Triclinic Al7GaN4P4 from first principles

Al7GaN4P4 was modelled from Ga2NP (Cm; itself made from GaP by substitution) by replacing 87.5% of the Ga by Al in an ordered pattern.

HSE06: hybrid DFT (VASP), gave the structure
G0W0@r2SCAN: many-body GW (VASP), at the HSE06 geometry

Computing times, on virtual CPUs of a shared AMD EPYC server
Method | k-points | One run
HSE06 (VASP) | 2×2×2 | 3.9 min on 8 CPUs
r2SCAN (VASP) | 5×5×4 | 7.3 min on 2 CPUs
LMBJ (VASP) | 5×5×4 | 9.1 min on 1 CPU
r2SCAN0 (VASP) | 3×3×3 | 4.9 min on 16 CPUs
G0W0@r2SCAN (VASP) | 2×2×2 | 9 min on 16 CPUs
evGW0@PBEsol (VASP) | 2×2×2 | 11 min on 16 CPUs
One run is the wall time to compute the 16-atom cell from scratch, at fixed geometry with those k-points, plus any analysis of its bands, orbitals and charges, which differs between methods. Semilocal runs correct the energies, forces and stresses of HSE06 (VASP) for a coarse k-mesh, and a single run's time leaves them out.

The G0W0@r2SCAN gap is rough, as its basis and k-mesh aren't fully converged. The formation energy's elemental references include orthorhombic P. The HSE06 k-mesh is coarse, which can put its gap about 0.1 eV off.

The crystal is triclinic, P1 (No. 1), with a = 5.978 Å, b = 6.936 Å, c = 6.979 Å, α = 60.2°, β = 72.8°, γ = 73.2°. Its sites are N (0.388, 0.948, 0.923), (0.388, 0.434, 0.924), (0.873, 0.680, 0.702), (0.865, 0.182, 0.706); P (0.360, 0.933, 0.454), (0.365, 0.431, 0.455), (0.883, 0.189, 0.180), (0.886, 0.690, 0.177); Al (0.045, 0.015, 0.950), (0.045, 0.512, 0.950), (0.524, 0.227, 0.785), (0.952, 0.987, 0.551), (0.955, 0.487, 0.548), (0.474, 0.277, 0.210), (0.475, 0.776, 0.209); Ga (0.523, 0.731, 0.777).

At 0 K, the machine-learned potential PET-MAD-S 1.6 finds no imaginary vibration at the zone centre. Its HSE06 energy of mixing from Ga2NP and Al2NP in the Cm structure is +18 meV/atom.

Band gap (eV): HSE06 gives 0.96, G0W0@r2SCAN gives 1.24
Formation energy (eV/atom): HSE06 gives −0.816
Volume per atom (Å³): HSE06 gives 14.77

In HSE06 the gap is nearly direct in this ordered cell; the valence edge is mainly P p. The self-consistent evGW0@PBEsol in the program VASP gives a band gap of 1.06 eV. PBEsol in the program VASP disagrees on the band gap, giving 0.12 eV. Local-orbital PBEsol+D3(BJ) in the program GPAW disagrees on the band gap, giving 0.13 eV.